Crystal record: Ti3WN2 (Imma)

This crystal was built from Ti2N (P42/mnm) by replacing 25% of the Ti by Hf in an ordered pattern, then replacing Hf by W.

The geometry is from r2SCAN (our DFT code, 500 eV cutoff) under symmetry constraints. Values from the hybrid HSE06 (our DFT code) and the hybrid HSE12+SOC (our DFT code) follow a separate relaxation.

Computing times, on virtual CPUs of a shared AMD EPYC server
Method | k-points | One run
r2SCAN (our DFT code) | 7×7×7 | 63 s on 1 CPU
r2SCAN+SOC (our DFT code) | 7×7×7 | 2.8 min on 2 CPUs
HSE06 (our DFT code) | 7×7×7 | 57 s on 8 CPUs
HSE12+SOC (our DFT code) | 7×7×7 | 7.6 min on 16 CPUs
One run is the wall time to compute the 12-atom cell from scratch, at fixed geometry with those k-points, plus any analysis of its bands, orbitals and charges, which differs between methods.

A machine-learned potential finds that this structure, once disturbed, distorts and gains at least 47 meV per atom. HSE06 tends to make a metal's bands too wide and its moments too large, so a GGA is often nearer to measurement. HSE12+SOC tends to make a metal's bands too wide and its moments too large, so a GGA is often nearer to measurement. HSE12 is a refit of the screened hybrid HSE06, with more exact exchange. The density of states is a broadened average over interpolated bands, and can be 20% or more from the value at the Fermi level itself.

The crystal is orthorhombic (Imma). Its primitive cell in POSCAR format:
Ti3WN2
1.0
4.9313 0.0027 3.0104
0.0027 4.9313 3.0104
-4.9313 -0.0027 3.0104
N W Ti
4 2 6
Direct
0 0.9977 0.0023
0.5 0.0023 0.4977
0.25 0.5 0.75
0.75 0.5 0.25
0 0.2897 0.7103
0.5 0.7103 0.7897
0.5 0.2931 0.2069
0 0.7069 0.2931
0.9557 0.7943 0.75
0.4557 0.7943 0.25
0.5443 0.2057 0.75
0.0443 0.2057 0.25

Formation energy (eV/atom): r2SCAN gives −1.145, HSE06 gives −1.090
Volume per atom (Å³): r2SCAN gives 12.20, HSE06 gives 12.01, HSE12+SOC gives 11.96
Density of states within 0.4 eV of E_F (states/eV per atom): r2SCAN gives 0.60, HSE06 gives 0.46, HSE12+SOC gives 0.40
Highest phonon at Γ (cm⁻¹): r2SCAN gives 680, HSE06 gives 695

It has no band gap in r2SCAN, and the states at the Fermi level are mainly Ti d and W d. It has none in HSE06 or HSE12+SOC either. Local-orbital LDA in the program SIESTA disagrees on the formation energy, giving −1.520 eV/atom.

At 0 K, r2SCAN finds it unstable, with imaginary vibration at the zone centre (down to 49i cm⁻¹).